Crystal record: RuNi6Cu5 (Immm)

RuNi6Cu5 was built from CoPt6Cu5 (Immm) by replacing Pt by Ni, then replacing Co by Ru.

Method
Our DFT code relaxed the cell in PBEsol, with our DFT code's soft PAW datasets, plane waves to 420 eV, Gaussian smearing of 0.1 eV. A copy was also relaxed with the machine-learned potential SevenNet-l3i5 and r2SCAN (our DFT code).

Computing times, on virtual CPUs of a shared AMD EPYC server
Method | k-points | One run
PBEsol (our DFT code) | 9×9×9 | 2.6 min on 4 CPUs
r2SCAN (our DFT code) | 9×9×9 | 2.6 min on 4 CPUs
TM (VASP) | 9×9×9 | not given
SevenNet-l3i5 | n/a | under 1 s on 1 CPU
One run is the wall time to compute the 12-atom cell from scratch, at fixed geometry with those k-points, plus any analysis of its bands, orbitals and charges, which differs between methods.

The density of states is a broadened average over interpolated bands, and can be 20% or more from the value at the Fermi level itself. Bulk RuNi6Cu5 was computed with parallel spins. At its relaxed geometry under PBEsol, one antiparallel start ends about 20 meV per magnetic atom higher, and no other order was tried.

Properties
Property | Method and value
Formation energy (eV/atom) | PBEsol gives 0.076, SevenNet-l3i5 gives 0.052
Spin moment per atom (μB) | PBEsol gives 0.21, r2SCAN gives 0.37
Volume per atom (Å³) | PBEsol gives 11.02, SevenNet-l3i5 gives 11.37
Bulk modulus (GPa) | SevenNet-l3i5 gives 174
Density of states within 0.4 eV of E_F (states/eV per atom) | PBEsol gives 1.16, r2SCAN gives 0.87

It has no band gap in PBEsol, and the states at the Fermi level are mainly Ni d.

Stability
At 0 K, SevenNet-l3i5 finds no imaginary vibration in a supercell of 24 atoms. In PBEsol it is unstable against its elements.

Structure
The crystal is orthorhombic (Immm). Its primitive cell in POSCAR format:
RuNi6Cu5
1.0
3.5337 0 0
-1.7668 3.5117 5.328
1.7668 -3.5117 5.328
Ru Cu Ni
1 5 6
Direct
0 0 0
0.5 0.5 0.5
0 0.3359 0.3359
0 0.6641 0.6641
0.5 0.1712 0.1712
0.5 0.8288 0.8288
0.2533 0.7533 0.2467
0.7467 0.2467 0.7533
0.2481 0.4151 0.9189
0.7519 0.5849 0.0811
0.7519 0.9189 0.4151
0.2481 0.0811 0.5849